Relaxed structures: Mg3S2Se

In Mg3S2Se, a fraction x of the S atoms was replaced by O. Every composition used one cell of 12 atoms with 4 of these sites, and the atoms and the lattice relaxed.

Mg3S2Se (Cc), relaxed in PBE0 (our DFT code):
{"group": "Cc", "cell": {"a": 7.049, "b": 12.217, "c": 7.044, "beta": 109.39}, "sites": [["Mg", "4a", 0.4813, 0.0897, 0.4871], ["Mg", "4a", 0.4841, 0.2566, 0.9995], ["Mg", "4a", 0.4998, 0.4172, 0.5005], ["S", "4a", 0.1131, 0.0828, 0.3706], ["S", "4a", 0.1139, 0.2475, 0.8703], ["Se", "4a", 0.1137, 0.4149, 0.3718]]}

Mg6S3OSe2 (P1), relaxed in PBEsol (our DFT code):
12
Lattice="3.3737 -5.9264 0.0247 3.3744 5.9268 0.0337 -2.183 0.0048 6.3767" pbc="T T T"
Mg 3.337 -4.961 0.058
Mg 3.428 -1.045 0.127
S 2.248 -2.989 0.892
S 5.703 -1.081 0.888
Se 2.33 1.111 0.856
Mg 2.693 -3.053 3.344
Mg 2.16 4.675 3.301
Mg 2.284 1.349 3.394
Se 1.261 -0.982 3.981
S 4.632 0.957 4.046
O 1.255 2.993 4.027
Mg 1.297 3.053 6.069

Mg6S3OSe2 (P1), relaxed in r2SCAN (our DFT code):
12
Lattice="3.3839 -5.9319 0.0209 3.3843 5.932 0.0271 -2.1995 0.0034 6.3918" pbc="T T T"
Mg 3.355 -4.968 0.053
Mg 3.443 -1.04 0.123
S 2.268 -2.991 0.881
S 5.72 -1.079 0.879
Se 2.337 1.11 0.853
Mg 2.688 -3.052 3.344
Mg 2.161 4.678 3.303
Mg 2.278 1.345 3.393
Se 1.253 -0.986 3.995
S 4.634 0.958 4.049
O 1.249 2.993 4.032
Mg 1.292 3.051 6.083

Mg3SOSe (Cc), relaxed in HSE06 (our DFT code):
{"group": "Cc", "cell": {"a": 6.461, "b": 11.67, "c": 6.458, "beta": 107.8}, "sites": [["Mg", "4a", 0.02, 0.1029, 0.98], ["Mg", "4a", 0.4534, 0.2568, 0.03], ["Mg", "4a", 0.4987, 0.1121, 0.4702], ["O", "4a", 0.1125, 0.2474, 0.8716], ["S", "4a", 0.1104, 0.0882, 0.3714], ["Se", "4a", 0.1109, 0.4111, 0.3766]]}

Mg3SOSe (Cc), relaxed in PBEsol (our DFT code):
{"group": "Cc", "cell": {"a": 6.413, "b": 11.736, "c": 6.409, "beta": 107.05}, "sites": [["Mg", "4a", 0.021, 0.1027, 0.9792], ["Mg", "4a", 0.4525, 0.2568, 0.0309], ["Mg", "4a", 0.4991, 0.112, 0.4696], ["O", "4a", 0.1134, 0.2473, 0.8707], ["S", "4a", 0.1095, 0.0882, 0.3719], ["Se", "4a", 0.1103, 0.4111, 0.3776]]}

Mg3SOSe (Cc), relaxed in r2SCAN (our DFT code):
{"group": "Cc", "cell": {"a": 6.453, "b": 11.683, "c": 6.45, "beta": 107.51}, "sites": [["Mg", "4a", 0.0196, 0.103, 0.9802], ["Mg", "4a", 0.4533, 0.2568, 0.0303], ["Mg", "4a", 0.499, 0.1115, 0.4701], ["O", "4a", 0.1126, 0.2476, 0.8715], ["S", "4a", 0.1105, 0.0881, 0.3716], ["Se", "4a", 0.1109, 0.4106, 0.3763]]}

Mg3SOSe (Cc), relaxed in SCAN+rVV10 (VASP):
{"group": "Cc", "cell": {"a": 6.406, "b": 11.65, "c": 6.404, "beta": 107.3}, "sites": [["Mg", "4a", 0.0201, 0.1031, 0.9802], ["Mg", "4a", 0.4527, 0.257, 0.031], ["Mg", "4a", 0.4993, 0.1112, 0.469], ["O", "4a", 0.113, 0.2476, 0.8712], ["S", "4a", 0.1102, 0.088, 0.3722], ["Se", "4a", 0.1106, 0.4103, 0.3762]]}

Mg3SOSe (Cc), relaxed in PBE0 (our DFT code):
{"group": "Cc", "cell": {"a": 6.457, "b": 11.674, "c": 6.454, "beta": 107.74}, "sites": [["Mg", "4a", 0.02, 0.1029, 0.98], ["Mg", "4a", 0.4534, 0.2568, 0.03], ["Mg", "4a", 0.4987, 0.1121, 0.4702], ["O", "4a", 0.1125, 0.2474, 0.8716], ["S", "4a", 0.1104, 0.0882, 0.3714], ["Se", "4a", 0.1108, 0.411, 0.3766]]}

Mg6SO3Se2 (P1), relaxed in PBEsol (our DFT code):
12
Lattice="3.073 -5.6639 0.1462 3.0661 5.6599 0.1288 -1.7771 -0.0082 5.8523" pbc="T T T"
Mg 3.004 -1.276 0.37
O 2.111 -2.951 0.835
Se 2.092 1.028 0.864
S 5.241 -0.868 1.042
Mg 2.506 -3.269 2.914
Mg 2.436 1.307 3.317
Mg 1.816 4.736 3.302
Se 1.31 -1.078 3.714
O 1.28 2.847 3.831
O 4.324 0.994 3.905
Mg 1.171 -4.473 5.753
Mg 1.619 2.93 5.854

Mg3O2Se (Cc), relaxed in PBEsol (our DFT code):
{"group": "Cc", "cell": {"a": 5.898, "b": 11.018, "c": 5.761, "beta": 101.35}, "sites": [["Mg", "4a", 0.0571, 0.079, 0.0139], ["Mg", "4a", 0.4496, 0.1203, 0.4534], ["Mg", "4a", 0.4497, 0.2876, 0.0122], ["O", "4a", 0.1142, 0.2369, 0.8652], ["O", "4a", 0.1177, 0.0818, 0.3697], ["Se", "4a", 0.1176, 0.4078, 0.3852]]}

Mg3O2Se (Cc), relaxed in r2SCAN (our DFT code):
{"group": "Cc", "cell": {"a": 6.009, "b": 10.824, "c": 5.89, "beta": 105.13}, "sites": [["Mg", "4a", 0.0541, 0.0783, 0.0139], ["Mg", "4a", 0.4494, 0.1215, 0.4568], ["Mg", "4a", 0.4538, 0.2863, 0.0078], ["O", "4a", 0.1128, 0.2367, 0.8664], ["O", "4a", 0.1181, 0.0821, 0.3687], ["Se", "4a", 0.1178, 0.4091, 0.3862]]}

Mg3O2Se (Cc), relaxed in SCAN+rVV10 (VASP):
{"group": "Cc", "cell": {"a": 5.964, "b": 10.797, "c": 5.841, "beta": 104.62}, "sites": [["Mg", "4a", 0.0546, 0.0784, 0.0139], ["Mg", "4a", 0.4493, 0.1214, 0.4562], ["Mg", "4a", 0.453, 0.2868, 0.0086], ["O", "4a", 0.1132, 0.2367, 0.8661], ["O", "4a", 0.1179, 0.082, 0.3686], ["Se", "4a", 0.1179, 0.4087, 0.3863]]}

Mg3O2Se (Cc), relaxed in PBE0 (our DFT code):
{"group": "Cc", "cell": {"a": 5.998, "b": 10.838, "c": 5.873, "beta": 104.85}, "sites": [["Mg", "4a", 0.0552, 0.0781, 0.0139], ["Mg", "4a", 0.4489, 0.1223, 0.4567], ["Mg", "4a", 0.4531, 0.2865, 0.0076], ["O", "4a", 0.1128, 0.2364, 0.8663], ["O", "4a", 0.1183, 0.0824, 0.3687], ["Se", "4a", 0.1177, 0.4094, 0.3866]]}
